Relaxed structures: Co3PdNi3

In Co3PdNi3, one Pd atom in 4 was replaced by Zn, Ag or Cd. All runs used one cell of 28 atoms, in which the atoms and the lattice relaxed.

Zn substituting for Pd in Co3PdNi3 (R3), 1 in 4, spin-polarized, relaxed in r2SCAN:
{"group": "R3", "cell": {"a": 6.642, "c": 24.63}, "sites": [["Co", "9b", 0.1414, 0.707, 0.7518], ["Co", "9b", 0.1425, 0.7077, 0.5029], ["Co", "9b", 0.1439, 0.7085, 0.0009], ["Co", "9b", 0.1451, 0.7096, 0.2516], ["Ni", "9b", 0.0431, 0.2365, 0.6648], ["Ni", "9b", 0.0432, 0.2366, 0.4145], ["Ni", "9b", 0.0435, 0.2356, 0.1656], ["Ni", "9b", 0.0486, 0.243, 0.9156], ["Pd", "3a", 0, 0, 0.4992], ["Pd", "3a", 0, 0, 0.7501], ["Pd", "3a", 0, 0, 0.9996], ["Zn", "3a", 0, 0, 0.248]]}

Zn substituting for Pd in Co3PdNi3 (R3), 1 in 4, spin-polarized, relaxed in PBEsol:
{"group": "R3", "cell": {"a": 6.598, "c": 24.44}, "sites": [["Co", "9b", 0.1396, 0.706, 0.7518], ["Co", "9b", 0.1409, 0.7067, 0.5024], ["Co", "9b", 0.1415, 0.7072, 0.0009], ["Co", "9b", 0.1427, 0.708, 0.2516], ["Ni", "9b", 0.0419, 0.2367, 0.6648], ["Ni", "9b", 0.0421, 0.2364, 0.4147], ["Ni", "9b", 0.0428, 0.2357, 0.1656], ["Ni", "9b", 0.0471, 0.2419, 0.9154], ["Pd", "3a", 0, 0, 0.4996], ["Pd", "3a", 0, 0, 0.7501], ["Pd", "3a", 0, 0, 0.9998], ["Zn", "3a", 0, 0, 0.2488]]}

Ag substituting for Pd in Co3PdNi3 (R3), 1 in 4, spin-polarized, relaxed in r2SCAN:
{"group": "R3", "cell": {"a": 6.669, "c": 24.788}, "sites": [["Ag", "3a", 0, 0, 0.2488], ["Co", "9b", 0.1413, 0.7085, 0.0028], ["Co", "9b", 0.1415, 0.7069, 0.5024], ["Co", "9b", 0.142, 0.7072, 0.7517], ["Co", "9b", 0.146, 0.7052, 0.2521], ["Ni", "9b", 0.0409, 0.233, 0.915], ["Ni", "9b", 0.0417, 0.2366, 0.6648], ["Ni", "9b", 0.0426, 0.2389, 0.1638], ["Ni", "9b", 0.0441, 0.2372, 0.4148], ["Pd", "3a", 0, 0, 0.4994], ["Pd", "3a", 0, 0, 0.7499], ["Pd", "3a", 0, 0, 0.9998]]}

Ag substituting for Pd in Co3PdNi3 (R3), 1 in 4, spin-polarized, relaxed in PBEsol:
{"group": "R3", "cell": {"a": 6.624, "c": 24.584}, "sites": [["Ag", "3a", 0, 0, 0.7507], ["Co", "9b", 0.0376, 0.8102, 0.4147], ["Co", "9b", 0.0391, 0.8065, 0.1647], ["Co", "9b", 0.0396, 0.8068, 0.915], ["Co", "9b", 0.0407, 0.8056, 0.6639], ["Ni", "9b", 0.137, 0.428, 0.5026], ["Ni", "9b", 0.1372, 0.4299, 0.0018], ["Ni", "9b", 0.1394, 0.4299, 0.2517], ["Ni", "9b", 0.1404, 0.4333, 0.7518], ["Pd", "3a", 0, 0, 0.0001], ["Pd", "3a", 0, 0, 0.2501], ["Pd", "3a", 0, 0, 0.5003]]}

Cd substituting for Pd in Co3PdNi3 (R3), 1 in 4, spin-polarized, relaxed in r2SCAN:
{"group": "R3", "cell": {"a": 6.679, "c": 24.829}, "sites": [["Cd", "3a", 0, 0, 0.2487], ["Co", "9b", 0.1389, 0.7094, 0.0037], ["Co", "9b", 0.1413, 0.7062, 0.5025], ["Co", "9b", 0.1414, 0.7065, 0.7514], ["Co", "9b", 0.1461, 0.7019, 0.2519], ["Ni", "9b", 0.0394, 0.2365, 0.6646], ["Ni", "9b", 0.0407, 0.2321, 0.9151], ["Ni", "9b", 0.0431, 0.2403, 0.1634], ["Ni", "9b", 0.0449, 0.2371, 0.4149], ["Pd", "3a", 0, 0, 0.4993], ["Pd", "3a", 0, 0, 0.7499], ["Pd", "3a", 0, 0, 0.9997]]}

Cd substituting for Pd in Co3PdNi3 (R3), 1 in 4, spin-polarized, relaxed in PBEsol:
{"group": "R3", "cell": {"a": 6.636, "c": 24.618}, "sites": [["Cd", "3a", 0, 0, 0.7509], ["Co", "9b", 0.035, 0.8109, 0.4147], ["Co", "9b", 0.0385, 0.8062, 0.1646], ["Co", "9b", 0.0394, 0.8066, 0.9151], ["Co", "9b", 0.0413, 0.8037, 0.6633], ["Ni", "9b", 0.1358, 0.4264, 0.503], ["Ni", "9b", 0.136, 0.4297, 0.0019], ["Ni", "9b", 0.14, 0.43, 0.2517], ["Ni", "9b", 0.1412, 0.4346, 0.7517], ["Pd", "3a", 0, 0, 0], ["Pd", "3a", 0, 0, 0.2501], ["Pd", "3a", 0, 0, 0.5004]]}
